Computed properties of CsRbSnIBr5 (Imm2)

CsRbSnIBr5 was built from CsRbSnI6 (F-43m; itself made from Cs2SnI6 by substitution) by replacing 83.3% of the I by Br in an ordered pattern.

Method
Structure relaxed by PBEsol in the program GPAW. Also run on that structure: the hybrid HSE06 (VASP). Relaxed separately: the machine-learned potential PET-OMAD-S.

Computing times, on virtual CPUs of a shared server
Method | k-points | One run
PBEsol (GPAW) | 4×4×4 | 2.6 min on 2 CPUs
HSE06 (VASP) | 2×2×2 | not given
PET-OMAD-S | n/a | under 1 s on 1 CPU
One run is the wall time to compute the 9-atom cell from scratch, at fixed geometry with those k-points, plus any analysis of its bands, orbitals and charges, which differs between methods.

Spin-orbit coupling is left out of the properties listed below, though the crystal holds I. The formation energy's elemental references include the Br2 molecule and the I2 molecule.

Structure
Orthorhombic, Imm2 (No. 44), with a = 7.686 Å, b = 7.760 Å, c = 10.832 Å
Rb 2b (1/2, 0, 0.2490)
Sn 2a (0, 0, 0.9975)
Br 2a (0, 0, 0.7559), 8e (0.258, 0.260, 0.4978)
I 2a (0, 0, 0.2592)
Cs 2b (0, 1/2, 0.2473)

Sn has 5 Br at 2.62 to 2.63 and 1 I at 2.83 Å.

Stability
At 0 K, PBEsol finds a vibration that is very soft or unstable. Its PBEsol energy of mixing from CsRbSnI6 and CsRbSnBr6 in the F-43m structure is +5 meV/atom.

Properties
Band gap (eV): PBEsol gives 0.77, HSE06 gives 1.79
Formation energy (eV/atom): PBEsol gives −1.350, PET-OMAD-S gives −1.310
Volume per atom (Å³): PBEsol gives 35.89, PET-OMAD-S gives 35.84
Harmonic-mean electron mass (m_e): PBEsol gives 0.286
Harmonic-mean hole mass (m_e): PBEsol gives 0.86

In PBEsol the gap is direct; the valence edge is mainly I p and Br p; the conduction edge is mainly Br p and Sn s.